Relaxed structures: TiRe

The outermost plane of Ti on both faces of a (010) film of TiRe was replaced by Al, Nb or Hf. The film has 8 atoms in its cell. They relaxed, at the in-plane lattice that an earlier step gave it.

A (010) film of TiRe, about 9 Å thick ({110} on the underlying cubic axes), relaxed in PBE (VASP):
8
Lattice="4.3175 0 0 0 3.1024 0 0 0 19.8353" pbc="T T F"
Ti 2.159 0 6.418
Re 0 1.551 6.683
Re 0 0 8.786
Ti 2.159 1.551 8.752
Re 0 1.551 11.05
Ti 2.159 0 11.083
Re 0 0 13.152
Ti 2.159 1.551 13.418

A (010) film of TiRe, about 9 Å thick ({110} on the underlying cubic axes), with Al for the outermost Ti, relaxed in PBE (VASP):
8
Lattice="4.3175 0 0 0 3.1024 0 0 0 20.0186" pbc="T T F"
Al 2.159 0 6.363
Re 0 1.551 6.828
Ti 2.159 1.551 8.836
Re 0 0 8.873
Re 0 1.551 11.146
Ti 2.159 0 11.182
Re 0 0 13.191
Al 2.159 1.551 13.655

A (010) film of TiRe, about 9 Å thick ({110} on the underlying cubic axes), with Nb for the outermost Ti, relaxed in PBE (VASP):
8
Lattice="4.3175 0 0 0 3.1024 0 0 0 20.0186" pbc="T T F"
Nb 2.159 0 6.455
Re 0 1.551 6.745
Re 0 0 8.867
Ti 2.159 1.551 8.86
Ti 2.159 0 11.159
Re 0 1.551 11.151
Re 0 0 13.274
Nb 2.159 1.551 13.563

A (010) film of TiRe, about 9 Å thick ({110} on the underlying cubic axes), with Hf for the outermost Ti, relaxed in PBE (VASP):
8
Lattice="4.3175 0 0 0 3.1024 0 0 0 20.0186" pbc="T T F"
Hf 2.159 0 6.276
Re 0 1.551 6.771
Ti 2.159 1.551 8.835
Re 0 0 8.884
Re 0 1.551 11.135
Ti 2.159 0 11.183
Re 0 0 13.247
Hf 2.159 1.551 13.743
